Crystal record: Ba3Ti4Mn2O15 (C2/m)

The starting structure is that of BaTi2O5 (C2/m), with the Ti on one of its sites replaced by Mn.

Method
VASP relaxed the atoms and the lattice in PBE+U, with PBE PAW potentials (O, Ti_pv, Mn_pv, Ba_sv_GW), a 520 eV cutoff, Gaussian smearing of 0.05 eV, U = 3.9 eV on Mn d and 6×6×3 k-points along the computed cell's own vectors. r2SCAN was run once at that geometry, with no U, from the same starting spins. The spins are collinear and spin–orbit coupling is left out, so no moment has an orbital part. An atom's moment is the part within a sphere round it, so the atoms' moments needn't add up to the cell's. In a test, such moments on V to Ni lay typically 0.2 to 0.4 μB from measured ordered moments. In a test, a search of spin orders like the one below ended with antiparallel spins for three in four known antiferromagnets, and with parallel ones for seven in eight ferromagnets.

Computing times, on virtual CPUs of a shared server
Method | k-points | Work | Runs | Total CPU time
PBE+U (VASP) | 6×6×3 | 1 cell of 24 atoms, relaxed | 7 | 9.4 h
r2SCAN (VASP) | 6×6×3 | 1 cell of 24 atoms, fixed geometry | 1 | 2.2 h
A total includes any relaxation, mostly from another method's geometry, and further runs for band edges, spin states, other properties or references, whose cells and meshes can differ.

In a metal, r2SCAN tends to overstate moments. The PBE+U formation energy is against the pure elements, each relaxed by the same method but with no U on Mn. It includes the fitted corrections of Wang et al. (2021) that the Materials Project uses: −0.687 eV for each O and −1.668 eV for each Mn. In a test on known compounds, such values lay typically 0.05 eV per atom from measured enthalpies, and over 0.18 in one case of ten. It doesn't show whether the crystal is stable against other compounds.

Structure
The crystal is monoclinic (C2/m). Its 24-atom cell in extended XYZ format, in Å:
24
Lattice="0 -3.9202 0 -8.438 1.9601 0.0205 2.1605 0 -9.3853" pbc="T T T"
O 0 0 0
O -6.851 -1.96 -2.676
O 0.573 0 -6.689
O -4.62 -1.96 -1.073
O -1.658 0 -8.291
O -3.143 -1.96 -3.75
O -3.135 0 -5.614
O -1.531 -1.96 -6.228
O -4.747 0 -3.137
O -6.143 0 -7.464
O -0.134 -1.96 -1.901
O -5.414 -1.96 -5.469
O -0.863 0 -3.896
O -4.118 -1.96 -7.621
O -2.16 0 -1.744
Ti -4.995 -1.96 -2.749
Ti -1.282 0 -6.616
Ti -2.709 0 -3.486
Ti -3.568 -1.96 -5.879
Mn -0.248 0 -2.017
Mn -6.03 -1.96 -7.348
Ba 1.08 -1.96 -4.693
Ba -6.307 0 -0.122
Ba 0.029 -1.96 -9.242

Spin moments in μB, in the same order of atoms:
PBE+U: 0.00 −0.02 0.02 0.00 0.00 0.00 0.00 0.00 0.00 0.09 −0.09 0.06 −0.06 0.05 −0.05 0.00 0.00 0.02 −0.02 3.31 −3.31 0.00 0.00 0.00
r2SCAN: 0.00 0.01 −0.01 0.00 0.00 0.00 0.00 0.00 0.00 −0.06 0.06 0.02 −0.02 0.02 −0.02 0.00 0.00 0.02 −0.02 2.84 −2.84 0.00 0.00 0.00

Results
Property | Method and value
Net spin moment of the 24-atom cell | PBE+U gives 0.00 μB, r2SCAN gives 0.00 μB
Formation energy | PBE+U gives −3.071 eV/atom
Volume | PBE+U gives 12.93 Å³ per atom

In PBE+U the state given has antiparallel spins that cancel, and no gap or one of under 0.1 eV. Its spins started with sizes of 5 μB on Mn. The crystal was first relaxed from a start with parallel spins, and one other pattern of signs was then tried at that geometry. That lay 2 meV per atom of Mn below the first state, so it was relaxed in its turn and is the one given. The first had parallel spins, with a net moment of 6.32 μB for this cell. So small a difference leaves the true order open. The relaxation kept the symmetry of the atoms and their starting spins. Any distortions of under 0.02 Å were then averaged out.